Relaxed structures: FePt3Ni12

In FePt3Ni12, one Ni atom in 24 (next to 8 Ni and 4 Pt) was replaced by Mn, Co or Au. All runs used one cell of 32 atoms, in which the atoms and the lattice relaxed.

FePt3Ni12 (Fmmm), spin-polarized, relaxed in r2SCAN:
{"group": "Fmmm", "cell": {"a": 7.209, "b": 7.212, "c": 14.361}, "sites": [["Fe", "4b", 0, 0, 0.5], ["Ni", "8e", 0.25, 0.25, 0], ["Ni", "8f", 0.25, 0.25, 0.25], ["Ni", "16m", 0, 0.2464, 0.3772], ["Ni", "16n", 0.2464, 0, 0.3772], ["Pt", "4a", 0, 0, 0], ["Pt", "8i", 0, 0, 0.2515]]}

FePt3Ni12 (Fmmm), spin-polarized, relaxed in PBEsol:
{"group": "Fmmm", "cell": {"a": 7.161, "b": 7.162, "c": 14.258}, "sites": [["Fe", "4b", 0, 0, 0.5], ["Ni", "8e", 0.25, 0.25, 0], ["Ni", "8f", 0.25, 0.25, 0.25], ["Ni", "16m", 0, 0.2458, 0.3776], ["Ni", "16n", 0.2458, 0, 0.3776], ["Pt", "4a", 0, 0, 0], ["Pt", "8i", 0, 0, 0.2501]]}

Mn substituting for Ni (next to 8 Ni and 4 Pt) in FePt3Ni12 (Fmmm), 1 in 24, spin-polarized, relaxed in r2SCAN:
{"group": "C222", "cell": {"a": 7.238, "b": 14.375, "c": 7.236}, "sites": [["Fe", "4k", 0.25, 0.25, 0.25], ["Mn", "2a", 0, 0, 0], ["Ni", "2b", 0, 0.5, 0], ["Ni", "2c", 0, 0.5, 0.5], ["Ni", "2d", 0, 0, 0.5], ["Ni", "4g", 0, 0.247, 0], ["Ni", "4h", 0, 0.2519, 0.5], ["Ni", "8l", 0.0026, 0.1277, 0.2551], ["Ni", "8l", 0.0035, 0.3722, 0.249], ["Ni", "8l", 0.2449, 0.3723, 0.0022], ["Ni", "8l", 0.249, 0.1278, 0.4963], ["Pt", "4k", 0.25, 0.25, 0.7503], ["Pt", "8l", 0.2478, 0.4986, 0.2522]]}

Mn substituting for Ni (next to 8 Ni and 4 Pt) in FePt3Ni12 (Fmmm), 1 in 24, spin-polarized, relaxed in PBEsol:
{"group": "C222", "cell": {"a": 7.172, "b": 14.286, "c": 7.173}, "sites": [["Fe", "4k", 0.25, 0.25, 0.2499], ["Mn", "2a", 0, 0, 0], ["Ni", "2b", 0, 0.5, 0], ["Ni", "2c", 0, 0.5, 0.5], ["Ni", "2d", 0, 0, 0.5], ["Ni", "4g", 0, 0.2484, 0], ["Ni", "4h", 0, 0.2513, 0.5], ["Ni", "8l", 0.0037, 0.1282, 0.2522], ["Ni", "8l", 0.004, 0.3723, 0.2498], ["Ni", "8l", 0.2477, 0.3718, 0.0037], ["Ni", "8l", 0.2499, 0.1276, 0.4961], ["Pt", "4k", 0.25, 0.25, 0.7499], ["Pt", "8l", 0.2498, 0.4998, 0.2502]]}

Co substituting for Ni (next to 8 Ni and 4 Pt) in FePt3Ni12 (Fmmm), 1 in 24, spin-polarized, relaxed in r2SCAN:
{"group": "C222", "cell": {"a": 7.212, "b": 14.376, "c": 7.208}, "sites": [["Co", "2a", 0, 0, 0], ["Fe", "4k", 0.25, 0.25, 0.2499], ["Ni", "2b", 0, 0.5, 0], ["Ni", "2c", 0, 0.5, 0.5], ["Ni", "2d", 0, 0, 0.5], ["Ni", "4g", 0, 0.2496, 0], ["Ni", "4h", 0, 0.2507, 0.5], ["Ni", "8l", 0.0031, 0.1273, 0.2502], ["Ni", "8l", 0.0035, 0.3731, 0.2497], ["Ni", "8l", 0.2496, 0.1271, 0.4965], ["Ni", "8l", 0.2499, 0.3728, 0.003], ["Pt", "4k", 0.25, 0.25, 0.75], ["Pt", "8l", 0.2497, 0.0016, 0.2498]]}

Co substituting for Ni (next to 8 Ni and 4 Pt) in FePt3Ni12 (Fmmm), 1 in 24, spin-polarized, relaxed in PBEsol:
{"group": "C222", "cell": {"a": 7.161, "b": 14.268, "c": 7.16}, "sites": [["Co", "2a", 0, 0, 0], ["Fe", "4k", 0.25, 0.25, 0.2498], ["Ni", "2b", 0, 0.5, 0], ["Ni", "2c", 0, 0.5, 0.5], ["Ni", "2d", 0, 0, 0.5], ["Ni", "4g", 0, 0.2501, 0], ["Ni", "4h", 0, 0.2504, 0.5], ["Ni", "8l", 0.004, 0.1275, 0.2491], ["Ni", "8l", 0.0041, 0.3727, 0.2498], ["Ni", "8l", 0.2492, 0.1274, 0.0041], ["Ni", "8l", 0.2499, 0.1275, 0.4959], ["Pt", "4k", 0.25, 0.25, 0.75], ["Pt", "8l", 0.2495, 0.0002, 0.2497]]}

Au substituting for Ni (next to 8 Ni and 4 Pt) in FePt3Ni12 (Fmmm), 1 in 24, spin-polarized, relaxed in r2SCAN:
{"group": "C222", "cell": {"a": 7.294, "b": 14.324, "c": 7.29}, "sites": [["Au", "2a", 0, 0, 0], ["Fe", "4k", 0.25, 0.25, 0.2501], ["Ni", "2b", 0, 0.5, 0], ["Ni", "2c", 0, 0.5, 0.5], ["Ni", "2d", 0, 0, 0.5], ["Ni", "4g", 0, 0.2475, 0], ["Ni", "4h", 0, 0.2505, 0.5], ["Ni", "8l", 0.0035, 0.3711, 0.2507], ["Ni", "8l", 0.0045, 0.1287, 0.2587], ["Ni", "8l", 0.241, 0.3713, 0.005], ["Ni", "8l", 0.2493, 0.371, 0.4969], ["Pt", "4k", 0.25, 0.25, 0.7517], ["Pt", "8l", 0.2418, 0.4984, 0.258]]}

Au substituting for Ni (next to 8 Ni and 4 Pt) in FePt3Ni12 (Fmmm), 1 in 24, spin-polarized, relaxed in PBEsol:
{"group": "C222", "cell": {"a": 7.236, "b": 14.235, "c": 7.235}, "sites": [["Au", "2a", 0, 0, 0], ["Fe", "4k", 0.25, 0.25, 0.2494], ["Ni", "2b", 0, 0.5, 0], ["Ni", "2c", 0, 0.5, 0.5], ["Ni", "2d", 0, 0, 0.5], ["Ni", "4g", 0, 0.2476, 0], ["Ni", "4h", 0, 0.2502, 0.5], ["Ni", "8l", 0.004, 0.3705, 0.2507], ["Ni", "8l", 0.0052, 0.1289, 0.2582], ["Ni", "8l", 0.2413, 0.371, 0.0055], ["Ni", "8l", 0.2489, 0.3705, 0.4962], ["Pt", "4k", 0.25, 0.25, 0.7514], ["Pt", "8l", 0.2419, 0.5, 0.742]]}
